Computed properties of Sc2Pt5Ge (Pbam)

The starting structure is a calculated one from the Alexandria database (agm005965991).

Method
The geometry is from r2SCAN (our DFT code, 500 eV cutoff) under symmetry constraints. Values from PBEsol (our DFT code), the machine-learned potential PET-MAD-S 1.6 and the hybrid HSE06 (our DFT code) follow a separate relaxation.

Computing times, on virtual CPUs of a shared AMD EPYC server
Method | k-points | One run
r2SCAN (our DFT code) | 6×3×9 | 68 s on 2 CPUs
r2SCAN (VASP) | 6×3×9 | not given
PBEsol (our DFT code) | 6×3×9 | 76 s on 1 CPU
r2SCAN-L (VASP) | 6×3×9 | not given
r2SCAN+D3(BJ)-ATM (our DFT code) | 6×3×9 | 2.1 min on 4 CPUs
HSE06 (our DFT code) | 6×3×9 | 93 s on 12 CPUs
PET-MAD-S 1.6 | n/a | under 1 s on 1 CPU
One run is the wall time to compute the 16-atom cell from scratch, at fixed geometry with those k-points, plus any analysis of its bands, orbitals and charges, which differs between methods.

HSE06 tends to make a metal's bands too wide and its moments too large, so a GGA is often nearer to measurement. The density of states is a broadened average over interpolated bands, and can be 20% or more from the value at the Fermi level itself.

Structure
data_Sc2Pt5Ge
_symmetry_space_group_name_H-M 'Pbam'
_symmetry_Int_Tables_number 55
_cell_length_a 5.654
_cell_length_b 11.266
_cell_length_c 4.011
_cell_angle_alpha 90
_cell_angle_beta 90
_cell_angle_gamma 90
loop_
_atom_site_label
_atom_site_fract_x
_atom_site_fract_y
_atom_site_fract_z
Sc1 0.208 0.1372 0
Ge1 0 0.5 0.5
Pt1 0 0 0.5
Pt2 0.2125 0.3872 0
Pt3 0.4625 0.248 0.5

Properties
Formation energy (eV/atom): r2SCAN gives −1.001, PBEsol gives −0.962, PET-MAD-S 1.6 gives −1.060, HSE06 gives −1.104
Bulk modulus (GPa): PBEsol gives 196, PET-MAD-S 1.6 gives 161
Density of states within 0.4 eV of E_F (states/eV per atom): r2SCAN gives 0.55, PBEsol gives 0.55, HSE06 gives 0.45
Shear modulus (GPa): PBEsol gives 24, PET-MAD-S 1.6 gives 56

Stability
At 0 K, PBEsol finds no imaginary vibration at the zone centre.